Relaxed structures: HfSnS4

Hydrostatic pressure was applied to HfSnS4. The atoms and the lattice relaxed at each pressure.

HfSnS4 (P-3m1), at 0.5 GPa, relaxed in PBE+D3(BJ) (VASP):
{"group": "P-3m1", "cell": {"a": 3.623, "c": 11.45}, "sites": [["Hf", "1a", 0, 0, 0], ["S", "2d", "1/3", "2/3", 0.1259], ["S", "2d", "1/3", "2/3", 0.6301], ["Sn", "1b", 0, 0, 0.5]]}

HfSnS4 (P-3m1), at 1 GPa, relaxed in PBE+D3(BJ) (VASP):
{"group": "P-3m1", "cell": {"a": 3.616, "c": 11.346}, "sites": [["Hf", "1a", 0, 0, 0], ["S", "2d", "1/3", "2/3", 0.1271], ["S", "2d", "1/3", "2/3", 0.6313], ["Sn", "1b", 0, 0, 0.5]]}

HfSnS4 (P-3m1), at 2 GPa, relaxed in PBE+D3(BJ) (VASP):
{"group": "P-3m1", "cell": {"a": 3.602, "c": 11.178}, "sites": [["Hf", "1a", 0, 0, 0], ["S", "2d", "1/3", "2/3", 0.1292], ["S", "2d", "1/3", "2/3", 0.6332], ["Sn", "1b", 0, 0, 0.5]]}
